Relaxed structures: InGa3N4

Films of InGa3N4 with (010) faces were cut to different thicknesses. Each has the bulk's composition, and bare surfaces. Indices refer to the conventional cell of the ordered crystal (Cm). The in-plane lattice was held at the bulk's, and all atoms relaxed.

InGa3N4 (Cm), relaxed in PBEsol (Quantum ESPRESSO):
{"group": "Cm", "cell": {"a": 12.055, "b": 3.263, "c": 5.672, "beta": 117.8}, "sites": [["Ga", "2a", 0.0015, 0.5, 0.1653], ["Ga", "2a", 0.2457, 0, 0.5783], ["Ga", "2a", 0.2539, 0.5, 0.0877], ["In", "2a", 0.4996, 0.5, 0.6689], ["N", "2a", 0.0623, 0, 0.3779], ["N", "2a", 0.0729, 0.5, 0.9253], ["N", "2a", 0.3007, 0.5, 0.4698], ["N", "2a", 0.3134, 0, 0.9767]]}

The (010) surface of InGa3N4 (Cm), 4.9 Å film, relaxed in PBEsol (Quantum ESPRESSO):
24
Lattice="10.6632 0.0011 0 -0.027 5.6724 0 0 0 16.2632" pbc="T T F"
N 0.767 0.933 6.368
N 6.079 1.054 6.472
N 3.221 4.631 6.481
In 5.255 4.814 6.511
N 8.7 4.789 6.558
Ga 2.562 0.68 6.713
Ga 7.888 0.783 6.727
Ga 10.544 4.985 6.687
N 3.361 1.849 8.132
In 0.058 1.95 8.132
Ga 5.391 1.872 8.132
N 8.604 1.939 8.132
Ga 2.687 3.731 8.132
N 6.091 3.674 8.132
Ga 8.035 3.79 8.132
N 0.712 3.939 8.132
Ga 7.888 0.783 9.536
Ga 2.562 0.68 9.55
Ga 10.544 4.985 9.576
N 8.7 4.789 9.705
N 6.079 1.054 9.791
N 3.221 4.631 9.783
In 5.255 4.814 9.752
N 0.767 0.933 9.895

The (010) surface of InGa3N4 (Cm), 6.5 Å film, relaxed in PBEsol (Quantum ESPRESSO):
32
Lattice="10.6632 0.0011 0 -0.027 5.6724 0 0 0 17.8948" pbc="T T F"
N 0.75 0.894 6.361
N 3.212 4.681 6.442
N 6.096 1.049 6.47
In 5.245 4.829 6.498
Ga 2.55 0.715 6.734
N 8.71 4.787 6.67
Ga 10.55 4.96 6.778
Ga 7.873 0.76 6.856
Ga 5.359 1.904 8.032
Ga 2.661 3.756 8.02
In 0.028 1.917 8.057
N 3.347 1.888 8.061
N 6.076 3.696 8.075
Ga 8.015 3.751 8.126
N 8.584 1.9 8.212
N 0.703 3.902 8.157
N 6.048 1.067 9.738
N 3.239 4.735 9.683
N 0.758 0.859 9.82
Ga 2.697 0.915 9.769
N 8.665 4.725 9.834
In 5.346 4.753 9.837
Ga 8.006 0.92 9.874
Ga 0.013 4.74 9.863
Ga 2.528 3.595 11.038
Ga 5.232 2.123 11.117
N 3.392 1.951 11.225
Ga 7.868 3.552 11.161
In 10.59 1.993 11.397
N 0.751 3.884 11.425
N 8.557 1.845 11.453
N 6.068 3.73 11.533

The (010) surface of InGa3N4 (Cm), 8.2 Å film, relaxed in PBEsol (Quantum ESPRESSO):
40
Lattice="10.6632 0.0011 0 -0.027 5.6724 0 0 0 19.5265" pbc="T T F"
N 0.767 0.909 6.327
N 6.072 1.036 6.481
N 3.201 4.662 6.509
In 5.231 4.812 6.485
N 8.712 4.799 6.621
Ga 10.553 4.978 6.733
Ga 2.547 0.702 6.771
Ga 7.863 0.763 6.807
In 0.026 1.928 8.027
N 6.084 3.667 8.046
N 3.347 1.875 8.126
Ga 5.36 1.878 8.077
Ga 2.655 3.75 8.108
Ga 8.022 3.781 8.115
N 0.692 3.915 8.133
N 8.579 1.923 8.159
N 0.759 0.895 9.763
Ga 2.704 0.9 9.763
Ga 7.979 0.961 9.763
N 6.009 1.056 9.763
N 3.216 4.675 9.763
In 5.345 4.694 9.763
N 8.639 4.749 9.763
Ga -0.008 4.776 9.763
N 3.347 1.875 11.401
Ga 5.36 1.878 11.45
N 8.579 1.923 11.367
Ga 2.655 3.75 11.419
Ga 8.022 3.781 11.411
N 0.692 3.915 11.393
In 0.026 1.928 11.5
N 6.084 3.667 11.481
Ga 7.863 0.763 12.719
Ga 2.547 0.702 12.756
Ga 10.553 4.978 12.794
N 8.712 4.799 12.906
N 6.072 1.036 13.046
N 3.201 4.662 13.017
In 5.231 4.812 13.041
N 0.767 0.909 13.2
